Relaxed structures: LaBiIn2O6

Biaxial strain was applied to LaBiIn2O6 in the (010) plane. Positive strain is tensile. Indices refer to the conventional cell of the ordered crystal (Pmn21). The atoms and the rest of the lattice relaxed, so that the only stress is the imposed one.

LaBiIn2O6 (Pmn21), relaxed in PBEsol (VASP):
{"group": "Pmn2_1", "cell": {"a": 8.164, "b": 6.003, "c": 5.63}, "sites": [["Bi", "2a", 0, 0.7023, 0.5021], ["In", "4b", 0.2488, 0.2558, 0.495], ["La", "2a", 0, 0.1903, 0.9773], ["O", "2a", 0, 0.2932, 0.381], ["O", "2a", 0, 0.8036, 0.1263], ["O", "4b", 0.1847, 0.943, 0.6841], ["O", "4b", 0.2041, 0.4273, 0.8275]]}

LaBiIn2O6 (Pmn21), -1% biaxial strain in the (010) plane, relaxed in PBEsol (VASP):
{"group": "Pmn2_1", "cell": {"a": 8.083, "b": 6.065, "c": 5.574}, "sites": [["Bi", "2a", 0, 0.6997, 0.503], ["In", "4b", 0.2493, 0.2566, 0.4943], ["La", "2a", 0, 0.1864, 0.9758], ["O", "2a", 0, 0.2942, 0.3807], ["O", "2a", 0, 0.804, 0.1271], ["O", "4b", 0.1856, 0.9428, 0.6821], ["O", "4b", 0.2055, 0.4258, 0.8304]]}

LaBiIn2O6 (Pmn21), -0.5% biaxial strain in the (010) plane, relaxed in PBEsol (VASP):
{"group": "Pmn2_1", "cell": {"a": 8.124, "b": 6.034, "c": 5.602}, "sites": [["Bi", "2a", 0, 0.701, 0.5025], ["In", "4b", 0.249, 0.2562, 0.4947], ["La", "2a", 0, 0.1884, 0.9766], ["O", "2a", 0, 0.2937, 0.3809], ["O", "2a", 0, 0.8036, 0.1266], ["O", "4b", 0.1852, 0.9428, 0.6831], ["O", "4b", 0.2048, 0.4265, 0.8289]]}

LaBiIn2O6 (Pmn21), +0.5% biaxial strain in the (010) plane, relaxed in PBEsol (VASP):
{"group": "Pmn2_1", "cell": {"a": 8.205, "b": 5.973, "c": 5.658}, "sites": [["Bi", "2a", 0, 0.7036, 0.5018], ["In", "4b", 0.2486, 0.2554, 0.4954], ["La", "2a", 0, 0.1922, 0.9781], ["O", "2a", 0, 0.2927, 0.3812], ["O", "2a", 0, 0.8035, 0.126], ["O", "4b", 0.1844, 0.9431, 0.6851], ["O", "4b", 0.2033, 0.4282, 0.826]]}

LaBiIn2O6 (Pmn21), +1% biaxial strain in the (010) plane, relaxed in PBEsol (VASP):
{"group": "Pmn2_1", "cell": {"a": 8.246, "b": 5.942, "c": 5.687}, "sites": [["Bi", "2a", 0, 0.705, 0.5017], ["In", "4b", 0.2483, 0.2551, 0.4958], ["La", "2a", 0, 0.1942, 0.9789], ["O", "2a", 0, 0.2924, 0.3813], ["O", "2a", 0, 0.8034, 0.1259], ["O", "4b", 0.184, 0.9432, 0.6859], ["O", "4b", 0.2022, 0.4293, 0.8243]]}

LaBiIn2O6 (Pmn21), +1% biaxial strain in the (010) plane, other dimensions held, relaxed in PBEsol (VASP):
{"group": "Pmn2_1", "cell": {"a": 8.246, "b": 6.003, "c": 5.687}, "sites": [["Bi", "2a", 0, 0.7055, 0.5015], ["In", "4b", 0.2483, 0.2561, 0.4955], ["La", "2a", 0, 0.1923, 0.9782], ["O", "2a", 0, 0.2933, 0.3805], ["O", "2a", 0, 0.8044, 0.1264], ["O", "4b", 0.1839, 0.9431, 0.6856], ["O", "4b", 0.2025, 0.4282, 0.8256]]}
